Crystal record: TaNbP2 (Pm)

This crystal was modelled from TaNbN2 (Pm; itself made from TaN by substitution) by replacing N by P.

r2SCAN: meta-GGA DFT (VASP), gave the structure
PBEsol: plane-wave DFT (VASP), relaxed for itself
PET-OMAD-S: machine-learned potential, relaxed for itself

Computing times, on virtual CPUs of a shared Intel Xeon server
Method | k-points | One run
r2SCAN (VASP) | 6×10×3 | not given
r2SCAN (GPAW) | 6×10×3 | 11 min on 8 CPUs
PBEsol (VASP) | 6×10×3 | not given
r2SCAN+rVV10 (VASP) | 6×10×3 | not given
HSE06 (VASP) | 3×6×2 | not given
PET-OMAD-S | n/a | under 1 s on 1 CPU
One run is the wall time to compute the 12-atom cell from scratch, at fixed geometry with those k-points, plus any analysis of its bands, orbitals and charges, which differs between methods.

The formation energy's elemental references include orthorhombic P. The density of states is a broadened average over interpolated bands, and can be 20% or more from the value at the Fermi level itself.

The crystal is monoclinic (Pm). Its primitive cell in extended XYZ format, in Å:
12
Lattice="-6.1942 0 -0.0005 0 -3.24 0 0.0004 0 10.7212" pbc="T T T"
P -2.396 0 10.709
P -1.905 0 3.275
P -5.007 0 2.085
P -5.476 0 5.377
P -5.004 0 8.662
P -1.889 0 7.414
Nb -0.011 -1.62 3.594
Nb -3.107 -1.62 1.775
Nb -3.09 -1.62 8.916
Ta -0.006 0 0.014
Ta -3.086 0 5.347
Ta -6.186 -1.62 7.156

Formation energy (eV/atom): r2SCAN gives −0.496, PBEsol gives −0.447, PET-OMAD-S gives −0.434
Volume per atom (Å³): r2SCAN gives 17.93, PBEsol gives 17.54, PET-OMAD-S gives 17.51
Bulk modulus (GPa): PET-OMAD-S gives 164
Density of states within 0.4 eV of E_F (states/eV per atom): r2SCAN gives 0.44, PBEsol gives 0.46

It has no band gap in r2SCAN, and the states at the Fermi level are mainly Nb d and Ta d.

At 0 K, PET-OMAD-S finds a vibration that is very soft or unstable.